Relaxed structures: HfRu

In HfRu, every Ru atom was replaced by Co or Os. Each began in the structure of HfRu, and the atoms and the lattice relaxed within its symmetry.

HfRu (Pm-3m), relaxed in WC (GPAW):
{"group": "Pm-3m", "cell": {"a": 3.217}, "sites": [["Hf", "1a", 0, 0, 0], ["Ru", "1b", 0.5, 0.5, 0.5]]}

HfRu (Pm-3m), relaxed in SCAN (VASP):
{"group": "Pm-3m", "cell": {"a": 3.203}, "sites": [["Hf", "1a", 0, 0, 0], ["Ru", "1b", 0.5, 0.5, 0.5]]}

HfCo (Pm-3m), spin-polarized, not the ground state, relaxed in WC (GPAW):
{"group": "Pm-3m", "cell": {"a": 3.13}, "sites": [["Co", "1b", 0.5, 0.5, 0.5], ["Hf", "1a", 0, 0, 0]]}

HfCo (Pm-3m), spin-polarized, not the ground state, relaxed in SCAN (VASP):
{"group": "Pm-3m", "cell": {"a": 3.143}, "sites": [["Co", "1b", 0.5, 0.5, 0.5], ["Hf", "1a", 0, 0, 0]]}

HfOs (Pm-3m), relaxed in PBEsol (VASP):
{"group": "Pm-3m", "cell": {"a": 3.221}, "sites": [["Hf", "1a", 0, 0, 0], ["Os", "1b", 0.5, 0.5, 0.5]]}

HfOs (Pm-3m), relaxed in WC (GPAW):
{"group": "Pm-3m", "cell": {"a": 3.231}, "sites": [["Hf", "1a", 0, 0, 0], ["Os", "1b", 0.5, 0.5, 0.5]]}

HfOs (Pm-3m), relaxed in SCAN (VASP):
{"group": "Pm-3m", "cell": {"a": 3.215}, "sites": [["Hf", "1a", 0, 0, 0], ["Os", "1b", 0.5, 0.5, 0.5]]}

HfCo (Pm-3m), held on the lattice of HfRu, spin-polarized, relaxed in PBEsol (VASP):
{"group": "Pm-3m", "cell": {"a": 3.204}, "sites": [["Co", "1b", 0.5, 0.5, 0.5], ["Hf", "1a", 0, 0, 0]]}

HfCo (Pm-3m), held on the lattice of HfRu, spin-polarized, relaxed in WC (GPAW):
{"group": "Pm-3m", "cell": {"a": 3.217}, "sites": [["Co", "1b", 0.5, 0.5, 0.5], ["Hf", "1a", 0, 0, 0]]}

HfCo (Pm-3m), held on the lattice of HfRu, spin-polarized, relaxed in SCAN (VASP):
{"group": "Pm-3m", "cell": {"a": 3.203}, "sites": [["Co", "1b", 0.5, 0.5, 0.5], ["Hf", "1a", 0, 0, 0]]}

HfCo (Pm-3m), held on the lattice of HfRu, spin-polarized, relaxed in PBE (CP2K):
{"group": "Pm-3m", "cell": {"a": 3.247}, "sites": [["Co", "1b", 0.5, 0.5, 0.5], ["Hf", "1a", 0, 0, 0]]}
